Relaxed structures: NbS

The crystal structure of NbS was changed from P-6m2 to zinc blende or P63/mmc. The composition was held, and the atoms and the lattice relaxed within each structure's symmetry.

NbS (F-43m), unstable to distortion according to a learned potential, relaxed in r2SCAN (VASP):
{"group": "F-43m", "cell": {"a": 5.48}, "sites": [["Nb", "4a", 0, 0, 0], ["S", "4d", 0.25, 0.25, 0.75]]}

NbS (F-43m), unstable to distortion according to a learned potential, relaxed in PBEsol (Quantum ESPRESSO):
{"group": "F-43m", "cell": {"a": 5.44}, "sites": [["Nb", "4a", 0, 0, 0], ["S", "4d", 0.25, 0.25, 0.75]]}

NbS (F-43m), unstable to distortion according to a learned potential, relaxed in WC (GPAW):
{"group": "F-43m", "cell": {"a": 5.442}, "sites": [["Nb", "4a", 0, 0, 0], ["S", "4d", 0.25, 0.25, 0.75]]}

NbS (P63/mmc), unstable to distortion according to a learned potential, relaxed in r2SCAN (VASP):
{"group": "P6_3/mmc", "cell": {"a": 3.205, "c": 7.152}, "sites": [["Nb", "2c", "1/3", "2/3", 0.25], ["S", "2a", 0, 0, 0]]}

NbS (P63/mmc), unstable to distortion according to a learned potential, relaxed in WC (GPAW):
{"group": "P6_3/mmc", "cell": {"a": 3.157, "c": 7.147}, "sites": [["Nb", "2c", "1/3", "2/3", 0.25], ["S", "2a", 0, 0, 0]]}

NbS (P63/mmc), unstable to distortion according to a learned potential, relaxed in PBEsol (CP2K):
{"group": "P6_3/mmc", "cell": {"a": 3.159, "c": 7.207}, "sites": [["Nb", "2c", "1/3", "2/3", 0.25], ["S", "2a", 0, 0, 0]]}
